Pb2GeSiO8 (Pmmm)

This crystal was built from Sn2GeSiO8 (Pmmm; itself made from SnO2 by substitution) by replacing Sn by Pb.

How was it computed?
Structure relaxed by PBE in the program VASP. Relaxed separately: the machine-learned potential SevenNet-l3i5.

Computing times, on virtual CPUs of a shared server
Method | k-points | One run
PBE (VASP) | 8×4×4 | 4.2 min on 1 CPU
r2SCAN (VASP) | 8×4×4 | 8 min on 1 CPU
SevenNet-l3i5 | n/a | 1.1 s on 1 CPU
One run is the wall time to compute the 12-atom cell from scratch, at fixed geometry with those k-points, plus any analysis of its bands, orbitals and charges, which differs between methods.

A machine-learned potential finds that this structure, once disturbed, distorts and gains at least 81 meV per atom.

Where are the atoms?
{"space_group": "Pmmm (No. 47)", "abc_angstrom": [3.124, 6.608, 6.782], "angles": [90, 90, 90], "sites": [["O", "2t", 0.5, 0.5, 0.3314], ["O", "2m", 0, 0.2814, 0], ["O", "2s", 0.5, 0, 0.1772], ["O", "2n", 0, 0.2302, 0.5], ["Si", "1g", 0, 0.5, 0.5], ["Ge", "1a", 0, 0, 0], ["Pb", "1f", 0.5, 0.5, 0], ["Pb", "1d", 0.5, 0, 0.5]]}

Si has 6 O at 1.78 to 1.94 Å; Ge has 6 O at 1.86 to 1.97 Å; Pb has 6 O at 2.13 to 2.25 Å.

What does the calculation predict?
Property | PBE | SevenNet-l3i5
Formation energy (eV/atom) | −1.309 | −1.309
Volume per atom (Å³) | 11.67 | 11.63
Bulk modulus (GPa) | n/a | 151

It has no band gap in PBE.

What is known of its stability?
At 0 K, SevenNet-l3i5 finds it unstable, with imaginary vibration in a supercell of 24 atoms (down to 115i cm⁻¹).